Relaxed structures: Ag14GaSn

One point defect at a time was put into Ag14GaSn: Ag vacancy (site 5 of 7); Ag vacancy (site 7 of 7); Ag interstitial. The perfect cell has 32 atoms. Its lattice was held, and the atoms relaxed.

A neutral Ag vacancy (site 5 of 7) in Ag14GaSn (Amm2), 32-atom cell, relaxed in r2SCAN:
31
Lattice="0 -5.8608 0 -9.4355 0 0 0 0 -10.2043" pbc="T T T"
Ag 0 -5.859 -10.17
Ag 0 -2.908 -10.15
Ag -4.718 -4.428 -9.393
Ag -4.718 -1.476 -9.354
Ag -7.098 -2.929 -8.48
Ag -2.337 -2.929 -8.48
Ag -7.172 -0.025 -8.489
Ag -2.264 -0.025 -8.489
Ag 0 -4.367 -7.637
Ga -4.718 -2.929 -6.843
Sn -4.718 -0.001 -6.83
Ag -7.114 -4.377 -5.953
Ag -2.321 -4.377 -5.953
Ag -7.143 -1.482 -5.97
Ag -2.293 -1.482 -5.97
Ag 0 -2.914 -5.111
Ag 0 -0.006 -5.102
Ag -4.718 -4.386 -4.285
Ag -4.718 -1.476 -4.3
Ag -7.124 -2.926 -3.42
Ag -2.312 -2.926 -3.42
Ag -7.071 -0.002 -3.391
Ag -2.365 -0.002 -3.391
Ag 0 -4.398 -2.539
Ag 0 -1.455 -2.53
Ga -4.718 0 -1.759
Sn -4.718 -2.922 -1.727
Ag -7.112 -4.412 -0.833
Ag -2.324 -4.412 -0.833
Ag -7.104 -1.444 -0.821
Ag -2.332 -1.444 -0.821

A neutral Ag vacancy (site 5 of 7) in Ag14GaSn (Amm2), 32-atom cell, relaxed in PBEsol:
31
Lattice="0 -5.8 0 -9.3133 0 0 0 0 -10.0809" pbc="T T T"
Ag 0 -5.799 -10.053
Ag 0 -2.88 -10.035
Ag -4.657 -4.377 -9.272
Ag -4.657 -1.457 -9.237
Ag -7.001 -2.9 -8.379
Ag -2.312 -2.9 -8.379
Ag -7.07 -0.024 -8.388
Ag -2.243 -0.024 -8.388
Ag 0 -4.324 -7.548
Ga -4.657 -2.897 -6.753
Sn -4.657 -0.001 -6.743
Ag -7.016 -4.333 -5.881
Ag -2.297 -4.333 -5.881
Ag -7.044 -1.465 -5.9
Ag -2.269 -1.465 -5.9
Ag 0 -2.884 -5.052
Ag 0 -0.006 -5.043
Ag -4.657 -4.341 -4.228
Ag -4.657 -1.46 -4.242
Ag -7.025 -2.896 -3.378
Ag -2.288 -2.896 -3.378
Ag -6.974 -0.002 -3.351
Ag -2.339 -0.002 -3.351
Ag 0 -4.353 -2.512
Ag 0 -1.44 -2.504
Sn -4.657 -2.892 -1.702
Ga -4.657 0 -1.724
Ag -7.015 -4.365 -0.824
Ag -2.298 -4.365 -0.824
Ag -7.007 -1.431 -0.815
Ag -2.306 -1.431 -0.815

A neutral Ag vacancy (site 7 of 7) in Ag14GaSn (Amm2), 32-atom cell, relaxed in r2SCAN:
31
Lattice="0 -5.8608 0 -9.4355 0 0 0 0 -10.2043" pbc="T T T"
Ag -0.005 -5.857 -10.179
Ag -9.424 -2.924 -10.172
Ag -4.725 -1.442 -9.395
Ag -4.707 -4.39 -9.349
Ag -2.335 -5.854 -8.484
Ag -7.129 -5.845 -8.499
Ag -2.36 -2.919 -8.482
Ag -7.055 -2.888 -8.449
Ag -9.425 -4.373 -7.628
Ag -9.407 -1.457 -7.619
Ga -4.707 -2.986 -6.824
Sn -4.832 -0.107 -6.793
Ag -2.352 -4.389 -5.957
Ag -7.093 -4.315 -5.947
Ag -2.3 -1.475 -5.935
Ag -9.395 -5.848 -5.098
Ag -9.404 -2.907 -5.104
Ag -4.735 -4.423 -4.287
Ag -4.747 -1.521 -4.327
Ag -7.126 -2.917 -3.436
Ag -2.313 -2.944 -3.418
Ag -7.072 -0.006 -3.418
Ag -2.367 -0.007 -3.39
Ag -9.433 -1.455 -2.553
Ag -9.427 -4.401 -2.542
Ga -4.721 -0.005 -1.764
Sn -4.721 -2.938 -1.738
Ag -7.096 -4.406 -0.835
Ag -2.324 -4.411 -0.835
Ag -7.108 -1.436 -0.845
Ag -2.332 -1.445 -0.837

A neutral Ag vacancy (site 7 of 7) in Ag14GaSn (Amm2), 32-atom cell, relaxed in PBEsol:
31
Lattice="0 -5.8 0 -9.3133 0 0 0 0 -10.0809" pbc="T T T"
Ag -0.005 -5.796 -10.061
Ag -9.304 -2.893 -10.054
Ag -4.664 -1.43 -9.276
Ag -4.649 -4.347 -9.231
Ag -7.033 -5.783 -8.397
Ag -2.31 -5.794 -8.381
Ag -6.961 -2.859 -8.351
Ag -2.334 -2.89 -8.379
Ag -9.305 -4.328 -7.54
Ag -9.286 -1.443 -7.531
Ga -4.65 -2.952 -6.735
Sn -4.772 -0.105 -6.708
Ag -6.994 -4.272 -5.876
Ag -2.323 -4.347 -5.886
Ag -2.278 -1.46 -5.866
Ag -9.27 -5.791 -5.041
Ag -9.282 -2.878 -5.046
Ag -4.681 -1.501 -4.269
Ag -4.668 -4.374 -4.228
Ag -7.025 -2.886 -3.392
Ag -2.287 -2.913 -3.377
Ag -6.972 -0.005 -3.376
Ag -2.338 -0.008 -3.351
Ag -9.303 -4.356 -2.515
Ag -9.311 -1.441 -2.524
Sn -4.66 -2.9 -1.714
Ga -4.658 -0.003 -1.731
Ag -6.999 -4.357 -0.827
Ag -2.302 -4.365 -0.827
Ag -7.012 -1.422 -0.836
Ag -2.307 -1.432 -0.83

A neutral Ag interstitial in Ag14GaSn (Amm2), 32-atom cell, relaxed in r2SCAN:
33
Lattice="0 -5.8608 0 -9.4355 0 0 0 0 -10.2043" pbc="T T T"
Ag -9.391 -5.796 -10.107
Ag -0.059 -2.859 -10.142
Ag -4.662 -4.398 -9.252
Ag -4.685 -1.363 -9.299
Ag -7.243 -2.871 -8.592
Ag -2.268 -5.767 -8.457
Ag -7.045 -5.793 -8.429
Ag -2.354 -2.83 -8.345
Ag -9.423 -4.315 -7.571
Ag -9.32 -1.375 -7.617
Ga -5.137 -2.895 -7.31
Sn -4.574 -5.756 -6.639
Ag -2.016 -1.224 -5.965
Ag -7.031 -4.288 -5.899
Ag -2.262 -4.254 -5.836
Ag -7.02 -1.395 -5.821
Ag -4.195 -2.398 -5.18
Ag -9.348 -5.689 -5.038
Ag -9.396 -2.816 -5.026
Ag -4.826 -4.605 -3.939
Ga -5.286 -1.214 -3.414
Ag -2.377 -0.016 -3.358
Ag -7.339 -5.708 -3.252
Ag -7.22 -2.913 -3.312
Ag -2.33 -2.921 -3.263
Ag -0.071 -1.405 -2.462
Ag -0.101 -4.324 -2.434
Sn -4.664 -2.951 -1.459
Ag -4.64 -5.749 -1.403
Ag -7.132 -4.344 -0.773
Ag -7.122 -1.379 -0.794
Ag -2.282 -4.356 -0.717
Ag -2.301 -1.388 -0.725

A neutral Ag interstitial in Ag14GaSn (Amm2), 32-atom cell, relaxed in PBEsol:
33
Lattice="0 -5.8 0 -9.3133 0 0 0 0 -10.0809" pbc="T T T"
Ag -9.286 -5.734 -9.986
Ag -0.085 -2.83 -10.022
Ag -4.607 -4.369 -9.157
Ag -4.634 -1.348 -9.187
Ag -7.168 -2.843 -8.495
Ag -6.949 -5.729 -8.312
Ag -2.249 -5.712 -8.347
Ag -2.35 -2.806 -8.225
Ag -9.3 -4.274 -7.474
Ag -9.203 -1.36 -7.528
Ga -5.091 -2.883 -7.254
Sn -4.5 -5.698 -6.533
Ag -1.968 -1.208 -5.875
Ag -6.924 -4.244 -5.814
Ag -2.201 -4.226 -5.753
Ag -6.91 -1.382 -5.753
Ag -4.113 -2.409 -5.177
Ag -9.2 -5.638 -4.96
Ag -9.251 -2.789 -4.955
Ag -4.773 -4.511 -3.867
Ga -5.156 -1.178 -3.456
Ag -7.098 -2.862 -3.251
Ag -2.364 -0.007 -3.31
Ag -7.215 -5.656 -3.189
Ag -2.31 -2.875 -3.224
Ag -0.098 -4.274 -2.41
Ag -0.071 -1.383 -2.431
Ag -4.615 -5.708 -1.401
Sn -4.628 -2.914 -1.448
Ag -7.052 -4.297 -0.754
Ag -7.041 -1.364 -0.77
Ag -2.277 -4.313 -0.718
Ag -2.294 -1.375 -0.718
